Relaxed structures: In2Al5P7

One point defect at a time was put into In2Al5P7: Al vacancy (site 1 of 5); In vacancy (site 1 of 2). The perfect cell has 42 atoms. Its lattice was held, and the atoms relaxed.

A neutral In vacancy (site 1 of 2) in In2Al5P7 (Cm), 42-atom cell, spin-polarized, relaxed in PBE (VASP):
41
Lattice="-5.9705 -3.4468 0.0001 0 -6.8936 0.0001 0 -2.2983 22.799" pbc="T T T"
Al -5.938 -10.323 0.034
Al -4.013 -6.877 0.034
Al -1.99 -3.486 0.036
P -5.969 -10.341 2.451
P -3.981 -6.895 2.451
P -1.99 -3.45 2.453
Al -3.978 -9.191 3.211
Al -1.99 -5.75 3.211
Al -0.002 -2.298 3.211
P -3.982 -9.192 5.615
P -5.969 -5.745 5.615
P -1.99 -5.747 5.615
Al -1.99 -8.046 6.376
Al -3.978 -4.595 6.376
Al -0.002 -4.595 6.376
P -1.99 -8.048 8.758
P -3.976 -4.593 8.758
P -0.005 -4.593 8.758
In -3.98 -6.893 9.787
In 0 -6.893 9.787
In -1.99 -3.447 9.812
P -3.98 -6.892 12.354
P 0 -6.892 12.354
P -1.99 -3.446 12.388
Al -3.992 -9.184 13.14
Al -1.99 -5.757 13.141
Al -5.959 -5.737 13.14
P -4.008 -9.175 15.522
P -1.99 -5.775 15.522
P -5.943 -5.728 15.522
Al -1.99 -8.088 16.32
Al -3.94 -4.571 16.32
Al -0.041 -4.571 16.32
P -1.99 -8.455 18.686
P -3.624 -4.388 18.687
P -0.356 -4.388 18.687
In -3.979 -6.893 19.432
In -0.001 -6.893 19.432
P -3.98 -6.895 22.065
P 0 -6.895 22.065
P -1.99 -3.449 22.268
